Trigonal In3B3N4P2 from first principles

In3B3N4P2 was built from Al3B3N4P2 (P3m1; itself made from BN by substitution) by replacing Al by In.

Method
We optimised the atoms and lattice with plane-wave rev-vdW-DF2 in VASP, keeping the symmetry.

Computing times, on virtual CPUs of a shared server
Method | k-points | One run
rev-vdW-DF2 (VASP) | 13×13×2 | 4.1 min on 2 CPUs
r2SCAN+rVV10 (VASP) | 13×13×2 | 45 min on 2 CPUs
One run is the wall time to compute the 12-atom cell from scratch, at fixed geometry with those k-points, plus any analysis of its bands, orbitals and charges, which differs between methods.

An atom moved by 1.3 Å as the cell relaxed, so its bonds may not be those that it was built with. A machine-learned potential finds that this structure, once disturbed, distorts and gains at least 531 meV per atom. The density of states is a broadened average over interpolated bands, and can be 20% or more from the value at the Fermi level itself. The formation energy's elemental references include orthorhombic P.

Structure
The crystal is trigonal (P3m1). Its primitive cell in fractional coordinates:
a, b, c = 2.936, 2.936, 21.678 Å; α, β, γ = 90°, 90°, 120°
B 0.3333 0.6667 0.2689
B 0.3333 0.6667 0.5803
B 0.3333 0.6667 0.4329
N 0 0 0.4319
N 0.6667 0.3333 0.5789
N 0 0 0.7119
N 0.6667 0.3333 0.8497
In 0.3333 0.6667 0.1497
In 0.3333 0.6667 0.9131
In 0.3333 0.6667 0.7722
P 0 0 0.0189
P 0.6667 0.3333 0.2915

Properties
Property | rev-vdW-DF2
Formation energy (eV/atom) | 0.499
Volume per atom (Å³) | 13.48
Density of states within 0.4 eV of E_F (states/eV per atom) | 0.29

It has no band gap in rev-vdW-DF2, and the states at the Fermi level are mainly N p.

Stability
In rev-vdW-DF2 it is unstable against its elements.